BaSr5O6 (C2/m)

The starting structure is a calculated one from the Alexandria database (agm003675415).

Method
VASP relaxed the cell in HSE06, with PBE PAW potentials (O, Sr_sv, Ba_sv_GW), a 520 eV cutoff, Gaussian smearing of 0.02 eV, 25% exact exchange screened at 0.2 1/Å, Pulay mixing, and energies, forces and stresses corrected to twice the k-points along each axis by r2SCAN's change. A copy was also relaxed with r2SCAN (VASP) and the machine-learned potential SevenNet-l3i5.

Computing times, on virtual CPUs of a shared Intel Xeon server
Method | k-points | One run
HSE06 (VASP) | 3×3×3 | 15 min on 16 CPUs
r2SCAN (VASP) | 5×5×5 | 3.1 min on 4 CPUs
r2SCAN-L (VASP) | 5×5×5 | 4.5 min on 2 CPUs
SevenNet-l3i5 | n/a | under 1 s on 1 CPU
One run is the wall time to compute the 12-atom cell from scratch, at fixed geometry with those k-points, plus any analysis of its bands, orbitals and charges, which differs between methods. Semilocal runs correct the energies, forces and stresses of HSE06 (VASP) for a coarse k-mesh, and a single run's time leaves them out.

The HSE06 k-mesh is coarse, which can put its gap about 0.05 eV off.

Structure
The crystal is monoclinic (C2/m). Its primitive cell in extended XYZ format, in Å:
12
Lattice="3.2026 -5.548 -0.0037 3.2026 5.548 -0.0037 -2.1284 0 6.0344" pbc="T T T"
O 0.073 0 4.489
O 4.204 0 1.538
O 3.173 -1.909 4.497
O 1.104 1.909 1.53
O 1.104 -1.909 1.53
O 3.173 1.909 4.497
Sr 2.138 0 3.013
Sr 3.203 -1.847 -0.004
Sr 3.203 1.847 -0.004
Sr 2.138 -3.68 3.013
Sr 2.138 3.68 3.013
Ba 0 0 0

Ba has 6 O at 2.68 to 2.69 Å; Sr has 6 O at 2.53 to 2.64 Å.

Properties
Property | Method and value
Band gap (eV) | HSE06 gives 4.44, r2SCAN gives 3.42
Formation energy (eV/atom) | HSE06 gives −2.753, r2SCAN gives −2.964, SevenNet-l3i5 gives −2.675
Volume per atom (Å³) | HSE06 gives 17.86, r2SCAN gives 17.93, SevenNet-l3i5 gives 18.40
Bulk modulus (GPa) | SevenNet-l3i5 gives 81
Shear modulus (GPa) | SevenNet-l3i5 gives 50
Debye temperature from elasticity (K) | SevenNet-l3i5 gives 394

In HSE06 the gap is nearly direct.

Stability
At 0 K, PBEsol in the program VASP finds no imaginary vibration at the zone centre.